Relaxed structures: MnB2

In MnB2, one Mn atom in 8 was replaced by Al or Ge. All runs used one cell of 24 atoms, in which the atoms and the lattice relaxed.

Al substituting for Mn in MnB2 (P6/mmm), 1 in 8, spin-polarized, not the ground state, relaxed in r2SCAN (doubtful):
{"group": "P6/mmm", "cell": {"a": 5.965, "c": 6.268}, "sites": [["Al", "1a", 0, 0, 0], ["B", "4h", "1/3", "2/3", 0.2515], ["B", "12o", 0.1666, 0.3333, 0.2482], ["Mn", "1b", 0, 0, 0.5], ["Mn", "3f", 0, 0.5, 0], ["Mn", "3g", 0, 0.5, 0.5]]}

Al substituting for Mn in MnB2 (P6/mmm), 1 in 8, spin-polarized, not the ground state, relaxed in PBEsol:
{"group": "P6/mmm", "cell": {"a": 5.929, "c": 5.879}, "sites": [["Al", "1a", 0, 0, 0], ["B", "4h", "1/3", "2/3", 0.25], ["B", "12o", 0.167, 0.3341, 0.2497], ["Mn", "1b", 0, 0, 0.5], ["Mn", "3f", 0, 0.5, 0], ["Mn", "3g", 0, 0.5, 0.5]]}

Al substituting for Mn in MnB2 (P6/mmm), 1 in 8, spin-polarized, not the ground state, relaxed in r2SCAN+rVV10:
{"group": "P6/mmm", "cell": {"a": 5.96, "c": 6.24}, "sites": [["Al", "1a", 0, 0, 0], ["B", "4h", "1/3", "2/3", 0.2516], ["B", "12o", 0.1666, 0.3333, 0.2484], ["Mn", "1b", 0, 0, 0.5], ["Mn", "3f", 0, 0.5, 0], ["Mn", "3g", 0, 0.5, 0.5]]}

Al substituting for Mn in MnB2 (P6/mmm), 1 in 8, spin-polarized, not the ground state, relaxed in HSE06 (doubtful):
{"group": "P6/mmm", "cell": {"a": 6.052, "c": 6.686}, "sites": [["Al", "1a", 0, 0, 0], ["B", "4h", "1/3", "2/3", 0.2482], ["B", "12o", 0.1666, 0.3332, 0.2471], ["Mn", "1b", 0, 0, 0.5], ["Mn", "3f", 0, 0.5, 0], ["Mn", "3g", 0, 0.5, 0.5]]}

Ge substituting for Mn in MnB2 (P6/mmm), 1 in 8, spin-polarized, not the ground state, relaxed in r2SCAN:
{"group": "P6/mmm", "cell": {"a": 5.99, "c": 6.56}, "sites": [["B", "4h", "1/3", "2/3", 0.2537], ["B", "12o", 0.1672, 0.3344, 0.2619], ["Ge", "1a", 0, 0, 0], ["Mn", "1b", 0, 0, 0.5], ["Mn", "3f", 0, 0.5, 0], ["Mn", "3g", 0, 0.5, 0.5]]}

Ge substituting for Mn in MnB2 (P6/mmm), 1 in 8, spin-polarized, not the ground state, relaxed in PBEsol (doubtful: it relaxed to a cell whose proportions differ from the given one's by over 8%):
{"group": "P6/mmm", "cell": {"a": 5.962, "c": 5.963}, "sites": [["B", "4h", "1/3", "2/3", 0.2468], ["B", "12o", 0.1677, 0.3353, 0.2547], ["Ge", "1a", 0, 0, 0], ["Mn", "1b", 0, 0, 0.5], ["Mn", "3f", 0, 0.5, 0], ["Mn", "3g", 0, 0.5, 0.5]]}

Ge substituting for Mn in MnB2 (P6/mmm), 1 in 8, spin-polarized, not the ground state, relaxed in r2SCAN+rVV10:
{"group": "P6/mmm", "cell": {"a": 5.983, "c": 6.524}, "sites": [["B", "4h", "1/3", "2/3", 0.2534], ["B", "12o", 0.1672, 0.3343, 0.2616], ["Ge", "1a", 0, 0, 0], ["Mn", "1b", 0, 0, 0.5], ["Mn", "3f", 0, 0.5, 0], ["Mn", "3g", 0, 0.5, 0.5]]}

Ge substituting for Mn in MnB2 (P6/mmm), 1 in 8, spin-polarized, not the ground state, relaxed in HSE06:
{"group": "P6/mmm", "cell": {"a": 6.066, "c": 6.809}, "sites": [["B", "4h", "1/3", "2/3", 0.2487], ["B", "12o", 0.1671, 0.3342, 0.2592], ["Ge", "1a", 0, 0, 0], ["Mn", "1b", 0, 0, 0.5], ["Mn", "3f", 0, 0.5, 0], ["Mn", "3g", 0, 0.5, 0.5]]}
